Relaxed structures: Ge2Sb2Te5

A uniaxial stress strained Ge2Sb2Te5 along [001]. Positive strain is tensile. Indices refer to the conventional cell of the ordered crystal (Cm). The atoms and the rest of the lattice relaxed, so that the only stress is the imposed one.

Ge2Sb2Te5 (Cm), -3% uniaxial strain along [001], relaxed in r2SCAN (VASP):
{"group": "Cm", "cell": {"a": 13.37, "b": 6.085, "c": 9.289, "beta": 131.81}, "sites": [["Ge", "2a", 0.0702, 0, 0.355], ["Ge", "2a", 0.4863, 0, 0.9795], ["Sb", "2a", 0.1787, 0.5, 0.7832], ["Sb", "2a", 0.3078, 0, 0.2013], ["Te", "2a", 0.0099, 0, 0.0114], ["Te", "2a", 0.1032, 0.5, 0.4018], ["Te", "2a", 0.219, 0, 0.8145], ["Te", "2a", 0.314, 0.5, 0.2289], ["Te", "2a", 0.4109, 0, 0.6244]]}

Ge2Sb2Te5 (Cm), -3% uniaxial strain along [001], relaxed in PBE (VASP):
{"group": "Cm", "cell": {"a": 13.441, "b": 6.122, "c": 9.344, "beta": 132.3}, "sites": [["Ge", "2a", 0.0734, 0, 0.3549], ["Ge", "2a", 0.4865, 0, 0.9844], ["Sb", "2a", 0.1828, 0.5, 0.7938], ["Sb", "2a", 0.3127, 0, 0.2088], ["Te", "2a", 0.0074, 0, 0.0053], ["Te", "2a", 0.1028, 0.5, 0.3989], ["Te", "2a", 0.2158, 0, 0.8114], ["Te", "2a", 0.3103, 0.5, 0.2222], ["Te", "2a", 0.4083, 0, 0.6203]]}

Ge2Sb2Te5 (Cm), -1.5% uniaxial strain along [001], relaxed in r2SCAN (VASP):
{"group": "Cm", "cell": {"a": 13.483, "b": 6.084, "c": 9.432, "beta": 132.82}, "sites": [["Ge", "2a", 0.0725, 0, 0.3548], ["Ge", "2a", 0.4858, 0, 0.9779], ["Sb", "2a", 0.1789, 0.5, 0.7858], ["Sb", "2a", 0.3104, 0, 0.2026], ["Te", "2a", 0.0089, 0, 0.0127], ["Te", "2a", 0.1037, 0.5, 0.4041], ["Te", "2a", 0.2179, 0, 0.8153], ["Te", "2a", 0.313, 0.5, 0.2236], ["Te", "2a", 0.4088, 0, 0.623]]}

Ge2Sb2Te5 (Cm), -1.5% uniaxial strain along [001], relaxed in PBE (VASP):
{"group": "Cm", "cell": {"a": 13.562, "b": 6.12, "c": 9.488, "beta": 133.27}, "sites": [["Ge", "2a", 0.0759, 0, 0.3561], ["Ge", "2a", 0.4861, 0, 0.9829], ["Sb", "2a", 0.1823, 0.5, 0.7937], ["Sb", "2a", 0.3138, 0, 0.2092], ["Te", "2a", 0.0069, 0, 0.0079], ["Te", "2a", 0.1035, 0.5, 0.4008], ["Te", "2a", 0.2152, 0, 0.8124], ["Te", "2a", 0.31, 0.5, 0.2182], ["Te", "2a", 0.4065, 0, 0.6188]]}

Ge2Sb2Te5 (Cm), +1.5% uniaxial strain along [001], relaxed in r2SCAN (VASP):
{"group": "Cm", "cell": {"a": 13.706, "b": 6.083, "c": 9.719, "beta": 134.49}, "sites": [["Ge", "2a", 0.0758, 0, 0.3547], ["Ge", "2a", 0.4862, 0, 0.9732], ["Sb", "2a", 0.179, 0.5, 0.7891], ["Sb", "2a", 0.3131, 0, 0.1997], ["Te", "2a", 0.0072, 0, 0.0169], ["Te", "2a", 0.1052, 0.5, 0.4113], ["Te", "2a", 0.217, 0, 0.8174], ["Te", "2a", 0.3113, 0.5, 0.216], ["Te", "2a", 0.4052, 0, 0.6218]]}

Ge2Sb2Te5 (Cm), +1.5% uniaxial strain along [001], relaxed in PBE (VASP):
{"group": "Cm", "cell": {"a": 13.794, "b": 6.118, "c": 9.777, "beta": 134.83}, "sites": [["Ge", "2a", 0.0795, 0, 0.3578], ["Ge", "2a", 0.4864, 0, 0.9763], ["Sb", "2a", 0.1814, 0.5, 0.794], ["Sb", "2a", 0.3148, 0, 0.2039], ["Te", "2a", 0.0056, 0, 0.014], ["Te", "2a", 0.1049, 0.5, 0.4086], ["Te", "2a", 0.2151, 0, 0.8151], ["Te", "2a", 0.3091, 0.5, 0.2121], ["Te", "2a", 0.4032, 0, 0.618]]}

Ge2Sb2Te5 (Cm), +3% uniaxial strain along [001], relaxed in r2SCAN (VASP):
{"group": "Cm", "cell": {"a": 13.813, "b": 6.084, "c": 9.724, "beta": 134.44}, "sites": [["Ge", "2a", 0.0154, 0.5, 0.0293], ["Ge", "2a", 0.2234, 0.5, 0.6454], ["Sb", "2a", 0.1173, 0, 0.8023], ["Sb", "2a", 0.3874, 0.5, 0.2076], ["Te", "2a", 0.0985, 0.5, 0.7885], ["Te", "2a", 0.1911, 0, 0.585], ["Te", "2a", 0.2814, 0.5, 0.3779], ["Te", "2a", 0.398, 0, 0.1822], ["Te", "2a", 0.4875, 0.5, 0.9818]]}

Ge2Sb2Te5 (Cm), +3% uniaxial strain along [001], other dimensions held, relaxed in r2SCAN (VASP):
{"group": "Cm", "cell": {"a": 13.795, "b": 6.082, "c": 9.822, "beta": 134.37}, "sites": [["Ge", "2a", 0.0161, 0.5, 0.0292], ["Ge", "2a", 0.2225, 0.5, 0.6475], ["Sb", "2a", 0.117, 0, 0.8032], ["Sb", "2a", 0.3889, 0.5, 0.2109], ["Te", "2a", 0.0993, 0.5, 0.7899], ["Te", "2a", 0.1903, 0, 0.5854], ["Te", "2a", 0.2811, 0.5, 0.3756], ["Te", "2a", 0.3977, 0, 0.1789], ["Te", "2a", 0.4872, 0.5, 0.9794]]}
